Relaxed structures: Ti5Si

In Ti5Si, a fraction x of the Si atoms was replaced by Ge. Every composition used one cell of 12 atoms with 2 of these sites, and the atoms and the lattice relaxed.

Ti5Si (Cmmm), relaxed in r2SCAN+D3(BJ)-ATM+SOC (our DFT code):
{"group": "Cmmm", "cell": {"a": 3.888, "b": 12.918, "c": 3.799}, "sites": [["Si", "2c", 0, 0.5, 0.5], ["Ti", "2a", 0, 0, 0], ["Ti", "4i", 0, 0.3423, 0], ["Ti", "4j", 0, 0.1671, 0.5]]}

Ti10SiGe (C2/m), relaxed in PBEsol (Quantum ESPRESSO):
{"group": "C2/m", "cell": {"a": 7.78, "b": 7.719, "c": 6.59, "beta": 107.17}, "sites": [["Ge", "2a", 0, 0, 0], ["Si", "2b", 0, 0.5, 0], ["Ti", "4e", 0.25, 0.25, 0], ["Ti", "4i", 0.1665, 0.5, 0.668], ["Ti", "4i", 0.1677, 0, 0.6686], ["Ti", "8j", 0.0812, 0.2524, 0.3248]]}

Ti10SiGe (C2/m), relaxed in r2SCAN+D3(BJ)-ATM+SOC (our DFT code):
{"group": "C2/m", "cell": {"a": 7.8, "b": 7.635, "c": 6.759, "beta": 106.78}, "sites": [["Ge", "2a", 0, 0, 0], ["Si", "2b", 0, 0.5, 0], ["Ti", "4e", 0.25, 0.25, 0], ["Ti", "4i", 0.1656, 0, 0.6641], ["Ti", "4i", 0.1662, 0.5, 0.6629], ["Ti", "8j", 0.0803, 0.2532, 0.321]]}

Ti5Ge (Cmmm), relaxed in r2SCAN (our DFT code):
{"group": "Cmmm", "cell": {"a": 3.938, "b": 13.028, "c": 3.846}, "sites": [["Ge", "2c", 0, 0.5, 0.5], ["Ti", "2a", 0, 0, 0], ["Ti", "4i", 0, 0.3373, 0], ["Ti", "4j", 0, 0.1695, 0.5]]}

Ti5Ge (started in Cmmm), relaxed in PBEsol (Quantum ESPRESSO):
{"group": "P2/m", "cell": {"a": 3.895, "b": 3.849, "c": 6.662, "beta": 106.99}, "sites": [["Ge", "1e", 0.5, 0.5, 0], ["Ti", "1a", 0, 0, 0], ["Ti", "2m", 0.336, 0, 0.6718], ["Ti", "2n", 0.1676, 0.5, 0.3356]]}

Ti5Ge (Cmmm), relaxed in r2SCAN+D3(BJ)-ATM+SOC (our DFT code):
{"group": "Cmmm", "cell": {"a": 3.918, "b": 12.971, "c": 3.829}, "sites": [["Ge", "2c", 0, 0.5, 0.5], ["Ti", "2a", 0, 0, 0], ["Ti", "4i", 0, 0.3373, 0], ["Ti", "4j", 0, 0.1692, 0.5]]}
